TaSn3S5Se3 (Pm)

TaSn3S5Se3 was built from VSn3S5Se3 (Pm; itself made from SnS2 by substitution) by replacing V by Ta.

Method
The geometry is from rVV10 (our DFT code, 420 eV cutoff) under symmetry constraints. Single-point runs followed with the hybrid HSE06 (our DFT code). Values from r2SCAN+rVV10 (our DFT code) follow a separate relaxation.

Computing times, on virtual CPUs of a shared AMD EPYC server
Method | k-points | One run
rVV10 (our DFT code) | 5×8×2 | 74 s on 1 CPU
r2SCAN+rVV10 (our DFT code) | 5×8×2 | 64 s on 1 CPU
HSE06 (our DFT code) | 5×8×2 | 2.9 min on 4 CPUs
One run is the wall time to compute the 12-atom cell from scratch, at fixed geometry with those k-points, plus any analysis of its bands, orbitals and charges, which differs between methods.

The formation energy's elemental references include the S8 molecule. HSE06 tends to make a metal's bands too wide and its moments too large, so a GGA is often nearer to measurement. The density of states is a broadened average over interpolated bands, and can be 20% or more from the value at the Fermi level itself. The geometry comes from the rVV10 functional, which tends to make lattice constants too large, by up to about 3%.

Structure
The crystal is monoclinic (Pm). Its primitive cell in extended XYZ format, in Å:
12
Lattice="5.9661 0 -0.0522 0 3.734 0 -0.1268 0 13.3706" pbc="T T T"
S 4.317 0 11.007
S 4.465 1.867 7.827
S 4.523 0 4.46
S 1.581 1.867 5.49
S 1.508 0 2.277
Ta 5.496 1.867 9.923
Se 1.362 1.867 12.004
Se 1.324 0 9.098
Se 4.324 1.867 1.1
Sn 0.069 0 0.081
Sn 0.158 0 6.628
Sn 0.005 1.867 3.381

Properties
Property | Method and value
Formation energy (eV/atom) | rVV10 gives −0.547, r2SCAN+rVV10 gives −0.655
Volume per atom (Å³) | rVV10 gives 24.82, r2SCAN+rVV10 gives 23.98
Bulk modulus (GPa) | rVV10 gives 33, r2SCAN+rVV10 gives 33
Density of states within 0.4 eV of E_F (states/eV per atom) | rVV10 gives 0.20, HSE06 gives 0.13, r2SCAN+rVV10 gives 0.16
Shear modulus (GPa) | rVV10 gives 18, r2SCAN+rVV10 gives 21

It has no band gap in rVV10. It has none in HSE06 either. BEEF-vdW in the program VASP disagrees on the volume per atom, giving 26.71 Å³.

Stability
At 0 K, rVV10 finds no imaginary vibration at the zone centre.